Relaxed structures: SiSSe

The S and Se atoms of SiSSe were arranged in different patterns on the sites that they share. All patterns used one cell of 12 atoms with 8 of these sites, and the atoms and the lattice relaxed.

SiSSe (Pmm2), relaxed in HSE06+D3 (VASP):
{"group": "Pmm2", "cell": {"a": 3.401, "b": 3.507, "c": 5.958}, "sites": [["S", "1c", 0.5, 0, 0.7761], ["Se", "1b", 0, 0.5, 0.2432], ["Si", "1a", 0, 0, 0.9992]]}

SiSSe (Pmm2), relaxed in rev-vdW-DF2 (VASP):
{"group": "Pmm2", "cell": {"a": 3.421, "b": 3.528, "c": 5.679}, "sites": [["S", "1c", 0.5, 0, 0.7602], ["Se", "1b", 0, 0.5, 0.2597], ["Si", "1a", 0, 0, 0.9987]]}

SiSSe (Pmm2), relaxed in LDA (GPAW):
{"group": "Pmm2", "cell": {"a": 3.377, "b": 3.476, "c": 5.502}, "sites": [["S", "1c", 0.5, 0, 0.7539], ["Se", "1b", 0, 0.5, 0.2657], ["Si", "1a", 0, 0, 0.9989]]}

SiSSe (P2221), relaxed in HSE06+D3 (VASP):
{"group": "P222_1", "cell": {"a": 4.861, "b": 6.013, "c": 4.885}, "sites": [["S", "2c", 0, 0.2181, 0.75], ["Se", "2d", 0.5, 0.2454, 0.25], ["Si", "2a", 0.2418, 0, 0.5]]}

SiSSe (P2221), relaxed in rev-vdW-DF2 (VASP):
{"group": "P222_1", "cell": {"a": 4.829, "b": 5.746, "c": 4.974}, "sites": [["S", "2c", 0, 0.2324, 0.75], ["Se", "2d", 0.5, 0.2623, 0.25], ["Si", "2a", 0.2417, 0, 0.5]]}

SiSSe (P2221), relaxed in r2SCAN+D3(BJ) (VASP):
{"group": "P222_1", "cell": {"a": 4.839, "b": 5.784, "c": 4.915}, "sites": [["S", "2c", 0, 0.2274, 0.75], ["Se", "2d", 0.5, 0.2557, 0.25], ["Si", "2a", 0.2417, 0, 0.5]]}

SiSSe (P2221), relaxed in LDA (GPAW):
{"group": "P222_1", "cell": {"a": 4.732, "b": 5.57, "c": 4.933}, "sites": [["S", "2c", 0, 0.2386, 0.75], ["Se", "2d", 0.5, 0.2679, 0.25], ["Si", "2a", 0.2422, 0, 0.5]]}

SiSSe (I-4m2), relaxed in HSE06+D3 (VASP):
{"group": "I-4m2", "cell": {"a": 6.891, "c": 12.036}, "sites": [["S", "8i", 0, 0.2511, 0.8922], ["Se", "8i", 0, 0.2487, 0.3763], ["Si", "2a", 0, 0, 0], ["Si", "2b", 0, 0, 0.5], ["Si", "4f", 0, 0.5, 0.002]]}

SiSSe (I-4m2), relaxed in rev-vdW-DF2 (VASP):
{"group": "I-4m2", "cell": {"a": 6.932, "c": 11.498}, "sites": [["S", "8i", 0, 0.2491, 0.1348], ["Se", "8i", 0, 0.2514, 0.6181], ["Si", "2c", 0, 0.5, 0.25], ["Si", "2d", 0, 0.5, 0.75], ["Si", "4e", 0, 0, 0.252]]}

SiSSe (I-4m2), relaxed in r2SCAN+D3(BJ) (VASP):
{"group": "I-4m2", "cell": {"a": 6.897, "c": 11.575}, "sites": [["S", "8i", 0, 0.249, 0.6374], ["Se", "8i", 0, 0.2513, 0.1213], ["Si", "2c", 0, 0.5, 0.25], ["Si", "2d", 0, 0.5, 0.75], ["Si", "4e", 0, 0, 0.2481]]}

SiSSe (I-4m2), relaxed in LDA (GPAW):
{"group": "I-4m2", "cell": {"a": 6.837, "c": 11.147}, "sites": [["S", "8i", 0, 0.2509, 0.8818], ["Se", "8i", 0, 0.2486, 0.3653], ["Si", "2a", 0, 0, 0], ["Si", "2b", 0, 0, 0.5], ["Si", "4f", 0, 0.5, 0.002]]}

SiSSe (Pm), relaxed in HSE06+D3 (VASP):
{"group": "Pm", "cell": {"a": 6.864, "b": 3.449, "c": 6.892, "beta": 119.01}, "sites": [["S", "1a", 0.2146, 0, 0.6048], ["S", "1b", 0.7793, 0.5, 0.1439], ["Se", "1a", 0.2467, 0, 0.1205], ["Se", "1b", 0.7539, 0.5, 0.6342], ["Si", "1b", 0.0008, 0.5, 0.0063], ["Si", "1b", 0.9966, 0.5, 0.4959]]}

SiSSe (Pm), relaxed in rev-vdW-DF2 (VASP):
{"group": "Pm", "cell": {"a": 6.649, "b": 3.47, "c": 6.754, "beta": 117.7}, "sites": [["S", "1a", 0.3716, 0, 0.1366], ["S", "1b", 0.3832, 0.5, 0.6125], ["Se", "1a", 0.8886, 0, 0.6256], ["Se", "1b", 0.8653, 0.5, 0.1285], ["Si", "1a", 0.0055, 0, 0.0064], ["Si", "1a", 0.4995, 0, 0.496]]}

SiSSe (Pm), relaxed in r2SCAN+D3(BJ) (VASP):
{"group": "Pm", "cell": {"a": 6.675, "b": 3.452, "c": 6.776, "beta": 118.3}, "sites": [["S", "1a", 0.3689, 0, 0.1389], ["S", "1b", 0.386, 0.5, 0.61], ["Se", "1a", 0.8849, 0, 0.6286], ["Se", "1b", 0.869, 0.5, 0.1259], ["Si", "1a", 0.0056, 0, 0.0063], ["Si", "1a", 0.4993, 0, 0.496]]}

SiSSe (Pm), relaxed in LDA (GPAW):
{"group": "Pm", "cell": {"a": 6.466, "b": 3.423, "c": 6.584, "beta": 116.81}, "sites": [["S", "1a", 0.3753, 0, 0.1342], ["S", "1b", 0.3796, 0.5, 0.615], ["Se", "1a", 0.8921, 0, 0.6233], ["Se", "1b", 0.8615, 0.5, 0.1306], ["Si", "1a", 0.0051, 0, 0.0061], ["Si", "1a", 0.5001, 0, 0.4965]]}
